Relaxed structures: Ta4InC3

The amount of Pb in Ta4InC3 was varied, by putting it in place of one In atom in cells of 48 and 32 atoms. In each cell the atoms and the lattice relaxed.

Ta4InC3 (P63/mmc), relaxed in PBEsol (VASP):
{"group": "P6_3/mmc", "cell": {"a": 3.133, "c": 24.72}, "sites": [["C", "2a", 0, 0, 0], ["C", "4f", "1/3", "2/3", 0.605], ["In", "2c", "1/3", "2/3", 0.25], ["Ta", "4e", 0, 0, 0.1523], ["Ta", "4f", "1/3", "2/3", 0.0536]]}

Pb substituting for In in Ta4InC3 (P63/mmc), 16.7% Pb, relaxed in r2SCAN (VASP):
{"group": "P-62m", "cell": {"a": 5.464, "c": 24.895}, "sites": [["C", "2e", 0, 0, 0.1451], ["C", "4h", "1/3", "2/3", 0.1451], ["C", "6i", 0, 0.3331, 0.2496], ["C", "6i", 0, 0.6655, 0.3541], ["In", "2d", "1/3", "2/3", 0.5], ["In", "3f", 0, 0.6668, 0], ["Pb", "1b", 0, 0, 0.5], ["Ta", "2e", 0, 0, 0.3036], ["Ta", "4h", "1/3", "2/3", 0.3032], ["Ta", "6i", 0, 0.3333, 0.0978], ["Ta", "6i", 0, 0.334, 0.4013], ["Ta", "6i", 0, 0.6668, 0.196]]}

Pb substituting for In in Ta4InC3 (P63/mmc), 16.7% Pb, relaxed in PBEsol (VASP):
{"group": "P-62m", "cell": {"a": 5.434, "c": 24.734}, "sites": [["C", "2e", 0, 0, 0.1448], ["C", "4h", "1/3", "2/3", 0.1448], ["C", "6i", 0, 0.3332, 0.2496], ["C", "6i", 0, 0.6659, 0.3543], ["In", "2d", "1/3", "2/3", 0.5], ["In", "3f", 0, 0.6668, 0], ["Pb", "1b", 0, 0, 0.5], ["Ta", "2e", 0, 0, 0.3034], ["Ta", "4h", "1/3", "2/3", 0.3032], ["Ta", "6i", 0, 0.3333, 0.0976], ["Ta", "6i", 0, 0.3341, 0.4015], ["Ta", "6i", 0, 0.6668, 0.1961]]}

Pb substituting for In in Ta4InC3 (P63/mmc), 25% Pb, relaxed in r2SCAN (VASP):
{"group": "P-6m2", "cell": {"a": 3.159, "c": 49.774}, "sites": [["C", "2g", 0, 0, 0.1782], ["C", "2g", 0, 0, 0.323], ["C", "2h", "1/3", "2/3", 0.0737], ["C", "2h", "1/3", "2/3", 0.4276], ["C", "2i", "2/3", "1/3", 0.126], ["C", "2i", "2/3", "1/3", 0.3753], ["In", "1b", 0, 0, 0.5], ["In", "2h", "1/3", "2/3", 0.2506], ["Pb", "1a", 0, 0, 0], ["Ta", "2g", 0, 0, 0.0991], ["Ta", "2g", 0, 0, 0.4021], ["Ta", "2h", "1/3", "2/3", 0.1527], ["Ta", "2h", "1/3", "2/3", 0.3486], ["Ta", "2i", "2/3", "1/3", 0.0503], ["Ta", "2i", "2/3", "1/3", 0.2018], ["Ta", "2i", "2/3", "1/3", 0.2995], ["Ta", "2i", "2/3", "1/3", 0.4512]]}

Pb substituting for In in Ta4InC3 (P63/mmc), 25% Pb, relaxed in PBEsol (VASP):
{"group": "P-6m2", "cell": {"a": 3.141, "c": 49.457}, "sites": [["C", "2g", 0, 0, 0.1783], ["C", "2g", 0, 0, 0.323], ["C", "2h", "1/3", "2/3", 0.0737], ["C", "2h", "1/3", "2/3", 0.4277], ["C", "2i", "2/3", "1/3", 0.126], ["C", "2i", "2/3", "1/3", 0.3753], ["In", "1b", 0, 0, 0.5], ["In", "2h", "1/3", "2/3", 0.2507], ["Pb", "1a", 0, 0, 0], ["Ta", "2g", 0, 0, 0.0992], ["Ta", "2g", 0, 0, 0.4021], ["Ta", "2h", "1/3", "2/3", 0.1527], ["Ta", "2h", "1/3", "2/3", 0.3486], ["Ta", "2i", "2/3", "1/3", 0.0503], ["Ta", "2i", "2/3", "1/3", 0.2019], ["Ta", "2i", "2/3", "1/3", 0.2994], ["Ta", "2i", "2/3", "1/3", 0.4512]]}
